Relaxed structures: Mg3Cd3S4Se2

Shear strain was applied to Mg3Cd3S4Se2 between [010] and [001]. The strain is the decrease of the right angle between them, in hundredths of a radian. Indices refer to the conventional cell of the ordered crystal (Cm). Only the atoms relaxed in the strained cells.

Mg3Cd3S4Se2 (Cm), +1.12% shear strain between [010] and [001], relaxed in PBEsol (VASP):
12
Lattice="-3.8096 -0.0213 0 1.9198 2.6992 -5.7159 1.8595 -8.0808 -5.7159" pbc="T T T"
Se 1.877 -5.377 -9.516
Mg 1.894 -2.627 -9.463
S -0.01 -2.641 -7.691
Cd -0.029 -5.373 -7.542
Cd 1.889 -2.722 -5.735
Se 1.903 -0.021 -5.716
S -1.934 -5.374 -5.632
Mg -0.003 -0.08 -3.772
S -0.016 -2.715 -3.747
Mg -1.921 -2.728 -1.975
S -1.91 -0.079 -1.99
Cd 0 0.033 -0.095

Mg3Cd3S4Se2 (Cm), +2.25% shear strain between [010] and [001], relaxed in PBEsol (VASP):
12
Lattice="-3.8096 -0.0429 0 1.935 2.71 -5.7159 1.8138 -8.07 -5.7159" pbc="T T T"
Se 1.848 -5.366 -9.516
Mg 1.882 -2.616 -9.463
S -0.02 -2.641 -7.691
Cd -0.059 -5.373 -7.542
Cd 1.872 -2.711 -5.735
Se 1.902 -0.011 -5.716
S -1.963 -5.385 -5.632
Mg -0.007 -0.08 -3.772
S -0.033 -2.715 -3.747
Mg -1.937 -2.739 -1.975
S -1.915 -0.091 -1.99
Cd 0.001 0.033 -0.095

Mg3Cd3S4Se2 (Cm), +3.38% shear strain between [010] and [001], relaxed in PBEsol (VASP):
12
Lattice="-3.8096 -0.0644 0 1.9502 2.7207 -5.7159 1.768 -8.0592 -5.7159" pbc="T T T"
Se 1.821 -5.355 -9.516
Mg 1.871 -2.605 -9.463
S -0.029 -2.64 -7.691
Cd -0.088 -5.372 -7.542
Cd 1.857 -2.7 -5.735
Se 1.9 0 -5.716
S -1.993 -5.396 -5.632
Mg -0.011 -0.08 -3.772
S -0.051 -2.715 -3.748
Mg -1.954 -2.749 -1.975
S -1.922 -0.102 -1.99
Cd 0.001 0.033 -0.095
